Relaxed structures: Si3GeO8

One point defect at a time was put into Si3GeO8: O vacancy (site 3 of 4); Si vacancy (site 2 of 2). The perfect cell has 48 atoms. Its lattice was held, and the atoms relaxed.

A neutral O vacancy (site 3 of 4) in Si3GeO8 (C2), 48-atom cell, relaxed in PBEsol:
47
Lattice="-5.0101 5.0101 6.9818 5.0064 5.0298 -6.9986 -5.0298 -5.0064 -6.9986" pbc="T T T"
Si -0.97 1.159 -12.117
O 0.621 1.028 -11.803
O -1.789 1.106 -10.706
O -0.441 3.629 -8.306
O -3.101 -1.578 -7.615
O 2.056 3.539 -7.532
O -2.937 3.845 -7.527
Si -1.446 3.459 -7.05
O -1.45 1.912 -6.572
O 3.679 4.884 -6.02
O -1.452 -0.589 -5.778
O -1.031 4.395 -5.798
Si -6.114 1.537 -5.478
Si -1.096 0.926 -5.338
Si -0.881 5.916 -5.263
O 0.496 1.032 -5.001
O -4.54 1.38 -5.012
O 0.686 6.151 -4.885
O -6.956 1.54 -4.066
O -1.904 1.299 -3.98
O -1.735 6.119 -3.891
Ge -3.579 1.533 -3.554
Ge 1.397 1.527 -3.594
Ge -3.391 6.433 -3.451
Ge 1.554 6.452 -3.403
O 1.066 3.19 -3.178
O -3.553 -1.899 -3.116
O -3.753 3.193 -3.054
O -3.884 0.511 -2.166
O 1.037 5.535 -2.01
O -3.794 5.569 -1.987
Si -3.93 -1.073 -1.766
Si 0.878 3.931 -1.743
Si -4.057 3.987 -1.672
O -0.61 3.604 -1.206
O -5.593 3.746 -1.23
O -0.415 8.585 -1.146
O -3.117 3.498 -0.444
Si -6.612 3.381 -0.027
Si -1.595 3.71 0.072
Si -1.457 8.517 0.112
O -6.344 1.89 0.547
O -1.46 5.192 0.703
O -1.265 2.542 1.141
O -3.612 3.121 3.955
O -3.97 5.568 4.796
Si -3.977 4.006 5.268

A neutral Si vacancy (site 2 of 2) in Si3GeO8 (C2), 48-atom cell, spin-polarized, relaxed in PBEsol:
{"group": "C2", "cell": {"a": 13.997, "b": 14.193, "c": 9.947, "beta": 134.44}, "sites": [["Ge", "2b", 0, 0.102, 0.5], ["Ge", "2b", 0, 0.6015, 0.5], ["Ge", "4c", 0.2375, 0.3481, 0.9908], ["O", "4c", 0.0458, 0.0679, 0.942], ["O", "4c", 0.0497, 0.6059, 0.9236], ["O", "4c", 0.0616, 0.5306, 0.6893], ["O", "4c", 0.0651, 0.033, 0.6942], ["O", "4c", 0.0879, 0.2079, 0.1677], ["O", "4c", 0.1101, 0.8969, 0.9113], ["O", "4c", 0.1207, 0.4742, 0.3073], ["O", "4c", 0.1243, 0.7373, 0.1652], ["O", "4c", 0.1332, 0.1646, 0.5634], ["O", "4c", 0.1362, 0.431, 0.9701], ["O", "4c", 0.1369, 0.9598, 0.3626], ["O", "4c", 0.1396, 0.6612, 0.5724], ["O", "4c", 0.1646, 0.2964, 0.7784], ["O", "4c", 0.1804, 0.339, 0.538], ["O", "4c", 0.2271, 0.8329, 0.6228], ["O", "4c", 0.2378, 0.7544, 0.8739], ["Si", "2a", 0, 0.6701, 0], ["Si", "4c", 0.018, 0.9901, 0.7925], ["Si", "4c", 0.0302, 0.5111, 0.8161], ["Si", "4c", 0.2164, 0.2593, 0.6837], ["Si", "4c", 0.2338, 0.3999, 0.4648], ["Si", "4c", 0.2427, 0.235, 0.2668]]}
